Relaxed structures: Mo3VS6Se2

One point defect at a time was put into Mo3VS6Se2: Se-on-S antisite (site 2 of 6); Se vacancy (next to 1 Mo and 2 V). The perfect cell has 24 atoms. Its lattice was held, and the atoms relaxed.

Mo3VS6Se2 (Pm), relaxed in r2SCAN+D3(BJ):
{"group": "Pm", "cell": {"a": 5.551, "b": 3.203, "c": 12.337, "beta": 90.29}, "sites": [["Mo", "1a", 0.3348, 0, 0.2433], ["Mo", "1a", 0.6646, 0, 0.7561], ["Mo", "1b", 0.1593, 0.5, 0.7564], ["S", "1a", 0.3308, 0, 0.8794], ["S", "1a", 0.6772, 0, 0.127], ["S", "1b", 0.1644, 0.5, 0.1207], ["S", "1b", 0.1659, 0.5, 0.3655], ["S", "1b", 0.8277, 0.5, 0.6316], ["S", "1b", 0.8293, 0.5, 0.8817], ["Se", "1a", 0.3267, 0, 0.6181], ["Se", "1a", 0.6792, 0, 0.377], ["V", "1b", 0.8401, 0.5, 0.2431]]}

Mo3VS6Se2 (Pm), relaxed in rVV10:
{"group": "Pm", "cell": {"a": 5.634, "b": 3.252, "c": 12.443, "beta": 90.37}, "sites": [["Mo", "1a", 0.3349, 0, 0.2431], ["Mo", "1a", 0.664, 0, 0.7563], ["Mo", "1b", 0.1586, 0.5, 0.7566], ["S", "1a", 0.3305, 0, 0.8801], ["S", "1a", 0.6773, 0, 0.1265], ["S", "1b", 0.165, 0.5, 0.1196], ["S", "1b", 0.167, 0.5, 0.3661], ["S", "1b", 0.8267, 0.5, 0.6311], ["S", "1b", 0.8288, 0.5, 0.8826], ["Se", "1a", 0.3256, 0, 0.6167], ["Se", "1a", 0.6801, 0, 0.3784], ["V", "1b", 0.8415, 0.5, 0.2428]]}

A neutral Se-on-S antisite (site 2 of 6) in Mo3VS6Se2 (Pm), 24-atom cell, relaxed in r2SCAN+D3(BJ):
24
Lattice="0 -6.4052 0 5.5511 -3.2026 -0.0133 -0.0329 3.2026 12.3369" pbc="T T T"
S 0.927 -1.601 1.431
S 3.696 -6.403 1.452
S 0.928 -4.804 1.461
S 3.696 -3.205 1.452
Mo 4.627 -8.006 2.968
Mo 1.845 -6.418 2.98
Mo 4.643 -4.804 2.969
Mo 1.845 -3.189 2.98
S 0.929 -1.601 4.518
Se 3.709 -6.405 4.677
Se 0.927 -4.804 4.678
Se 3.709 -3.203 4.677
Se 1.778 -3.198 7.694
Se 1.778 -0.004 7.694
S 4.625 -4.804 7.824
S 4.624 -1.601 7.825
Mo 3.685 -3.204 9.336
V 0.876 -1.601 9.348
Mo 3.685 0.001 9.336
V 0.878 1.601 9.344
S 4.625 -4.804 10.847
S 1.78 -3.203 10.774
S 4.626 -1.601 10.844
S 1.78 0 10.774

A neutral Se-on-S antisite (site 2 of 6) in Mo3VS6Se2 (Pm), 24-atom cell, relaxed in rVV10:
24
Lattice="0 -6.5033 0 5.6344 -3.2517 -0.0171 -0.0416 3.2517 12.4431" pbc="T T T"
S 0.939 -1.626 1.43
S 3.749 -6.501 1.452
S 0.94 -4.877 1.463
S 3.749 -3.254 1.452
Mo 4.694 -8.129 2.986
Mo 1.872 -6.518 3.001
Mo 4.712 -4.877 2.988
Mo 1.872 -3.237 3.001
S 0.942 -1.626 4.562
Se 3.765 -6.503 4.732
Se 0.94 -4.877 4.733
Se 3.765 -3.252 4.732
Se 1.797 -3.247 7.743
Se 1.797 -0.005 7.743
S 4.686 -4.877 7.88
S 4.685 -1.626 7.881
Mo 3.737 -3.253 9.416
V 0.877 -1.626 9.432
Mo 3.737 0.001 9.416
V 0.88 1.626 9.427
S 1.801 -3.252 10.872
S 4.688 -1.626 10.946
S 1.801 0 10.872
S 4.686 -4.877 10.95

A neutral Se vacancy (next to 1 Mo and 2 V) in Mo3VS6Se2 (Pm), 24-atom cell, relaxed in r2SCAN+D3(BJ):
23
Lattice="0 -6.4052 0 5.5511 -3.2026 -0.0133 -0.0329 3.2026 12.3369" pbc="T T T"
S 3.694 -6.405 1.498
S 0.924 -4.797 1.479
S 3.687 -3.203 1.504
S 0.924 -1.608 1.479
Mo 4.638 -8.006 3.018
Mo 1.834 -6.405 3.019
Mo 4.638 -4.805 3.018
Mo 1.833 -3.203 3.036
S 0.925 -4.81 4.569
S 0.925 -1.595 4.569
Se 3.696 -6.405 4.725
Se 3.707 -3.203 4.725
Se 1.819 -3.203 7.678
S 4.66 -4.786 7.787
S 4.66 -1.619 7.787
Mo 3.722 -3.203 9.344
Mo 3.762 0 9.295
V 0.818 -1.72 9.368
V 0.818 1.72 9.368
S 1.751 0 10.376
S 1.786 -3.203 10.845
S 4.62 -4.85 10.866
S 4.62 -1.555 10.866

A neutral Se vacancy (next to 1 Mo and 2 V) in Mo3VS6Se2 (Pm), 24-atom cell, relaxed in rVV10:
23
Lattice="0 -6.5033 0 5.6344 -3.2517 -0.0171 -0.0416 3.2517 12.4431" pbc="T T T"
S 3.748 -6.503 1.501
S 0.938 -4.871 1.481
S 3.741 -3.252 1.506
S 0.938 -1.633 1.481
Mo 4.709 -8.128 3.04
Mo 1.86 -6.503 3.044
Mo 4.709 -4.878 3.04
Mo 1.86 -3.252 3.06
S 0.94 -4.883 4.616
S 0.94 -1.62 4.616
Se 3.753 -6.503 4.783
Se 3.765 -3.252 4.781
Se 1.836 -3.252 7.723
S 4.72 -4.86 7.844
S 4.72 -1.644 7.844
Mo 3.767 -3.252 9.423
V 0.825 -1.744 9.447
Mo 3.81 0 9.373
V 0.825 1.744 9.447
S 1.77 0 10.461
S 1.804 -3.252 10.94
S 4.68 -4.922 10.966
S 4.68 -1.582 10.966
